Relaxed structures: RhCo3

The amount of Ni in RhCo3 was varied, by putting it in place of one Co atom (site 4 of 4) in cells of 32 and 8 atoms. In each cell the atoms and the lattice relaxed.

RhCo3 (R-3m), spin-polarized, relaxed in PBEsol:
{"group": "R-3m", "cell": {"a": 2.547, "c": 48.863}, "sites": [["Co", "3a", 0, 0, 0], ["Co", "3b", 0, 0, 0.5], ["Co", "6c", 0, 0, 0.1265], ["Co", "6c", 0, 0, 0.2465], ["Rh", "6c", 0, 0, 0.3765]]}

RhCo3 (R-3m), spin-polarized, relaxed in r2SCAN:
{"group": "R-3m", "cell": {"a": 2.571, "c": 49.538}, "sites": [["Co", "3a", 0, 0, 0], ["Co", "3b", 0, 0, 0.5], ["Co", "6c", 0, 0, 0.1263], ["Co", "6c", 0, 0, 0.2469], ["Rh", "6c", 0, 0, 0.3763]]}

Ni substituting for Co (site 4 of 4) in RhCo3 (R-3m), 4.17% Ni, spin-polarized, relaxed in PBEsol:
{"group": "R-3m", "cell": {"a": 5.097, "c": 48.789}, "sites": [["Co", "3b", 0, 0, 0.5], ["Co", "6c", 0, 0, 0.1265], ["Co", "6c", 0, 0, 0.2468], ["Co", "9d", 0, 0.5, 0.5], ["Co", "9e", 0, 0.5, 0], ["Co", "18h", 0, 0.5, 0.8735], ["Co", "18h", 0, 0.5, 0.7534], ["Ni", "3a", 0, 0, 0], ["Rh", "6c", 0, 0, 0.3764], ["Rh", "18h", 0.0001, 0.5001, 0.3765]]}

Ni substituting for Co (site 4 of 4) in RhCo3 (R-3m), 4.17% Ni, spin-polarized, relaxed in r2SCAN:
{"group": "R-3m", "cell": {"a": 5.141, "c": 49.481}, "sites": [["Co", "3b", 0, 0, 0.5], ["Co", "6c", 0, 0, 0.1263], ["Co", "6c", 0, 0, 0.2473], ["Co", "9d", 0, 0.5, 0.5], ["Co", "9e", 0, 0.5, 0], ["Co", "18h", 0.0001, 0.5001, 0.8737], ["Co", "18h", 0.0006, 0.5003, 0.753], ["Ni", "3a", 0, 0, 0], ["Rh", "6c", 0, 0, 0.3765], ["Rh", "18h", 0.0003, 0.5002, 0.6239]]}

Ni substituting for Co (site 4 of 4) in RhCo3 (R-3m), 16.7% Ni, spin-polarized, relaxed in PBEsol:
8
Lattice="-2.5468 0 0 1.2734 -2.2056 0 1.2734 0.7352 16.2687" pbc="T T T"
Ni 0 0 0
Rh -1.273 -0.735 2.12
Co 0 -1.47 4.226
Co 0 0 6.173
Co 1.273 -0.735 8.134
Co 0 -1.47 10.095
Co 0 0 12.042
Rh 1.273 -0.735 14.148

Ni substituting for Co (site 4 of 4) in RhCo3 (R-3m), 16.7% Ni, spin-polarized, relaxed in r2SCAN:
8
Lattice="-2.5685 0 0 1.2843 -2.2244 0 1.2843 0.7415 16.4906" pbc="T T T"
Ni 0 0 0
Rh -1.284 -0.741 2.131
Co 0 -1.483 4.258
Co 0 0 6.248
Co 1.284 -0.741 8.245
Co 0 -1.483 10.242
Co 0 0 12.233
Rh 1.284 -0.741 14.36
